Relaxed structures: Cs2SnBr2I4

In Cs2SnBr2I4, one Br atom in 8 was replaced by Cl or Te. All runs used one cell of 36 atoms, in which the atoms and the lattice relaxed.

Cl substituting for Br in Cs2SnBr2I4 (I4/mmm), 1 in 8, relaxed in PBE (VASP):
{"group": "I4mm", "cell": {"a": 11.836, "c": 23.499}, "sites": [["Br", "2a", 0, 0, 0.114], ["Br", "2a", 0, 0, 0.6133], ["Br", "2a", 0, 0, 0.8859], ["Br", "4b", 0, 0.5, 0.136], ["Br", "4b", 0, 0.5, 0.3642], ["Cl", "2a", 0, 0, 0.3922], ["Cs", "8c", 0.2495, 0.2495, 0.375], ["Cs", "8c", 0.2497, 0.2497, 0.6247], ["I", "8d", 0, 0.2445, 0.4989], ["I", "8d", 0, 0.2448, 0.9999], ["I", "8d", 0, 0.255, 0.2502], ["I", "8d", 0, 0.2552, 0.75], ["Sn", "2a", 0, 0, 0.4988], ["Sn", "2a", 0, 0, 0], ["Sn", "4b", 0, 0.5, 0.2501]]}

Te substituting for Br in Cs2SnBr2I4 (I4/mmm), 1 in 8, spin-polarized, relaxed in PBE (VASP):
{"group": "I4mm", "cell": {"a": 11.937, "c": 23.029}, "sites": [["Br", "2a", 0, 0, 0.1206], ["Br", "2a", 0, 0, 0.6085], ["Br", "2a", 0, 0, 0.8871], ["Br", "4b", 0, 0.5, 0.1353], ["Br", "4b", 0, 0.5, 0.3681], ["Cs", "8c", 0.2387, 0.2387, 0.8761], ["Cs", "8c", 0.2473, 0.2473, 0.6245], ["I", "8d", 0, 0.2435, 0.0037], ["I", "8d", 0, 0.2465, 0.4933], ["I", "8d", 0, 0.2552, 0.7502], ["I", "8d", 0, 0.2554, 0.2544], ["Sn", "2a", 0, 0, 0.0046], ["Sn", "2a", 0, 0, 0.4923], ["Sn", "4b", 0, 0.5, 0.252], ["Te", "2a", 0, 0, 0.3674]]}
